MgGa2SSe3 (P1)

This crystal was derived from ZnGa2SSe3 (P1) by replacing Zn by Mg.

Method
We optimised the atoms and lattice with plane-wave HSE06 in VASP. We then ran TASK (GPAW) on the result. For comparison we relaxed it with r2SCAN (VASP) and the machine-learned potential PET-OMat-S+D3(BJ).

Computing times, on virtual CPUs of a shared Intel Xeon server
Method | k-points | One run
HSE06 (VASP) | 3×3×3 | not given
r2SCAN (VASP) | 5×5×4 | not given
TASK (GPAW) | 5×5×4 | 4.3 min on 2 CPUs
mBJ (VASP) | 5×5×4 | not given
PBE0 (VASP) | 3×3×3 | not given
PET-OMat-S+D3(BJ) | n/a | under 1 s on 1 CPU
One run is the wall time to compute the 7-atom cell from scratch, at fixed geometry with those k-points, plus any analysis of its bands, orbitals and charges, which differs between methods. Semilocal runs correct the energies, forces and stresses of HSE06 (VASP) for a coarse k-mesh, and a single run's time leaves them out.

The formation energy's elemental references include the S8 molecule. TASK is a meta-GGA for band gaps, whose exchange depends strongly on the kinetic energy density, with LDA correlation. The HSE06 k-mesh is coarse, which can put its gap about 0.05 eV off.

Structure
The crystal is triclinic (P1). Its primitive cell in POSCAR format:
MgGa2SSe3
1.0
5.681 -0.0036 0.0108
-0.0632 5.7377 0.0009
-2.7539 -2.8937 5.3283
S Mg Ga Se
1 1 2 3
Direct
0.6248 0.6097 0.748
0.999 0.9989 0.9972
0.5124 0.5122 0.0024
0.7549 0.2662 0.509
0.1381 0.1349 0.7319
0.3973 0.8779 0.2732
0.8865 0.4122 0.2731

Mg has 1 S at 2.46 and 3 Se at 2.58 to 2.59 Å; Ga has 1 S at 2.30 and 3 Se at 2.41 to 2.42 Å.

Properties
Property | HSE06 | r2SCAN | PET-OMat-S+D3(BJ) | TASK
Band gap (eV) | 3.09 | 2.62 | n/a | 3.65
Formation energy (eV/atom) | −0.946 | −0.971 | −0.823 | n/a
Volume per atom (Å³) | 24.84 | 24.69 | 24.10 | n/a
Bulk modulus (GPa) | n/a | n/a | 39 | n/a
Harmonic-mean electron mass (m_e) | 0.218 | 0.229 | n/a | 0.353
Harmonic-mean hole mass (m_e) | 0.49 | 0.62 | n/a | 0.75

In HSE06 the gap is direct; the valence edge is mainly Se p.

Stability
At 0 K, PET-OMat-S+D3(BJ) finds no imaginary vibration in a supercell of 56 atoms.